Relaxed structures: Hf3ZrC2

In Hf3ZrC2, one Hf atom in 12 was replaced by Sc, V or Nb. All runs used one cell of 24 atoms, in which the atoms and the lattice relaxed.

Sc substituting for Hf in Hf3ZrC2 (R-3m), 1 in 12, relaxed in r2SCAN:
24
Lattice="-6.5999 0.001 -0.0015 -3.3009 5.7152 -0.0015 3.2972 1.9058 -10.5777" pbc="T T T"
C -4.952 4.785 -10.568
C -6.584 7.61 -10.572
C -3.321 7.61 -10.568
Hf -3.312 3.817 -9.357
Hf -1.662 6.674 -9.357
Zr 0.008 3.805 -9.292
Hf -4.941 6.662 -9.316
Zr -3.303 1.907 -6.584
Hf -0.002 1.893 -6.522
Hf -4.942 4.77 -6.523
Hf -1.665 4.77 -6.538
C -1.653 0.954 -5.279
C -3.302 3.813 -5.297
C -0.005 3.812 -5.299
C -1.654 6.667 -5.297
Hf -4.943 2.854 -4.06
Hf -1.664 2.862 -4.072
Hf -6.611 5.725 -4.073
Zr -3.297 5.713 -4.011
Zr -6.606 3.814 -1.279
Hf -4.935 0.952 -1.218
Sc -1.66 0.959 -1.247
Hf -3.292 3.798 -1.218
C -4.949 2.857 -0.002

Sc substituting for Hf in Hf3ZrC2 (R-3m), 1 in 12, relaxed in PBEsol:
24
Lattice="-6.5392 0.0001 0.0017 -3.2697 5.663 0.0017 3.2722 1.886 -10.4926" pbc="T T T"
C -4.899 4.734 -10.48
C -1.629 4.716 -10.489
C -6.518 7.538 -10.483
C -3.28 7.538 -10.48
Hf -3.273 3.776 -9.267
Hf -1.637 6.609 -9.267
Zr 0.014 3.767 -9.216
Hf -4.89 6.598 -9.23
Zr -3.271 1.889 -6.528
Hf -0.002 1.879 -6.48
Hf -4.898 4.726 -6.479
Hf -1.645 4.725 -6.491
C -3.27 3.778 -5.251
C -0.004 3.777 -5.254
C -1.637 6.606 -5.251
C -1.636 0.945 -5.237
Hf -4.898 2.828 -4.015
Hf -1.645 2.834 -4.024
Hf -6.547 5.67 -4.022
Zr -3.266 5.661 -3.974
Zr -6.542 3.777 -1.264
Hf -4.891 0.943 -1.217
Sc -1.641 0.948 -1.24
Hf -3.262 3.765 -1.217

V substituting for Hf in Hf3ZrC2 (R-3m), 1 in 12, relaxed in r2SCAN:
24
Lattice="-6.5507 0.0003 -0.0026 -3.2756 5.6729 -0.0026 3.271 1.8932 -10.4868" pbc="T T T"
C -1.641 4.729 -10.485
Hf -3.288 3.787 -9.273
Hf -4.909 6.616 -9.326
Hf -1.648 6.626 -9.273
Zr 0.006 3.778 -9.202
Zr -3.273 1.89 -6.542
Hf -0.008 1.876 -6.473
Hf -4.904 4.742 -6.476
Hf -1.652 4.735 -6.448
C -1.641 0.948 -5.22
C -3.272 3.788 -5.238
C -0.01 3.787 -5.239
C -1.642 6.612 -5.238
Hf -4.905 2.832 -4.032
Hf -1.653 2.817 -3.98
Hf -6.541 5.696 -3.983
Zr -3.297 5.686 -3.911
Hf -4.895 0.975 -1.258
Zr -6.532 3.771 -1.321
Hf -3.291 3.751 -1.258
V -1.653 0.955 -1.015
C -3.229 0.024 -0.068
C -0.043 0.025 -0.084
C -1.635 2.785 -0.068

V substituting for Hf in Hf3ZrC2 (R-3m), 1 in 12, relaxed in PBEsol:
24
Lattice="-6.4912 -0.0007 -0.0001 -3.245 5.6218 -0.0001 3.2457 1.8745 -10.4033" pbc="T T T"
C -1.622 4.685 -10.401
Hf -3.252 3.751 -9.187
Hf -4.861 6.555 -9.241
Hf -1.629 6.564 -9.187
Zr 0.008 3.744 -9.131
Zr -3.241 1.871 -6.484
Hf -0.004 1.861 -6.431
Hf -4.858 4.695 -6.431
Hf -1.631 4.69 -6.407
C -1.623 0.937 -5.18
C -3.239 3.751 -5.191
C -0.005 3.751 -5.192
C -1.622 6.552 -5.191
Hf -4.859 2.805 -3.982
Hf -1.631 2.79 -3.935
Hf -6.477 5.64 -3.935
Zr -3.262 5.632 -3.879
Hf -4.856 0.962 -1.258
Zr -6.475 3.739 -1.308
Hf -3.261 3.725 -1.258
V -1.636 0.945 -1.023
C -3.2 0.025 -0.066
C -0.046 0.026 -0.075
C -1.622 2.759 -0.066

Nb substituting for Hf in Hf3ZrC2 (R-3m), 1 in 12, relaxed in r2SCAN:
24
Lattice="-6.5768 0.0011 -0.003 -3.2893 5.6951 -0.003 3.2832 1.9004 -10.516" pbc="T T T"
C -1.647 4.747 -10.507
Hf -3.297 3.808 -9.295
Hf -4.927 6.64 -9.333
Hf -1.659 6.645 -9.295
Zr 0.002 3.795 -9.224
Zr -3.293 1.901 -6.557
Hf -0.004 1.887 -6.486
Hf -4.926 4.755 -6.489
Hf -1.661 4.755 -6.472
C -1.649 0.952 -5.26
C -3.291 3.801 -5.252
C 1.639 0.949 -5.249
C -0.008 3.801 -5.25
Hf -4.926 2.844 -4.035
Hf -1.663 2.83 -4.012
Hf -6.572 5.72 -4.015
Zr -3.308 5.706 -3.943
Zr -6.56 3.787 -1.319
Hf -4.917 0.97 -1.248
Nb -1.656 0.956 -1.158
Hf -3.299 3.773 -1.248
C -0.009 0.005 -0.029
C -1.641 2.833 -0.029
C -6.563 5.699 -0.032

Nb substituting for Hf in Hf3ZrC2 (R-3m), 1 in 12, relaxed in PBEsol:
24
Lattice="-6.5158 0 -0.0006 -3.2579 5.6428 -0.0006 3.2569 1.8815 -10.4325" pbc="T T T"
C -1.629 4.702 -10.426
Hf -3.261 3.771 -9.207
Zr 0.003 3.76 -9.152
Hf -4.879 6.579 -9.243
Hf -1.639 6.581 -9.207
Zr -3.259 1.881 -6.5
Hf -0.001 1.871 -6.445
Hf -4.878 4.708 -6.445
Hf -1.639 4.708 -6.432
C -4.888 0.939 -5.208
C -1.63 0.941 -5.215
C -6.519 3.764 -5.208
C -3.257 3.764 -5.208
Hf -4.878 2.817 -3.987
Hf -1.64 2.804 -3.967
Hf -6.506 5.661 -3.967
Zr -3.271 5.65 -3.912
Zr -6.503 3.755 -1.304
Nb -1.64 0.947 -1.159
Hf -4.876 0.958 -1.248
Hf -3.268 3.744 -1.248
C -3.243 0.007 -0.027
C -0.014 0.008 -0.027
C -1.627 2.805 -0.027
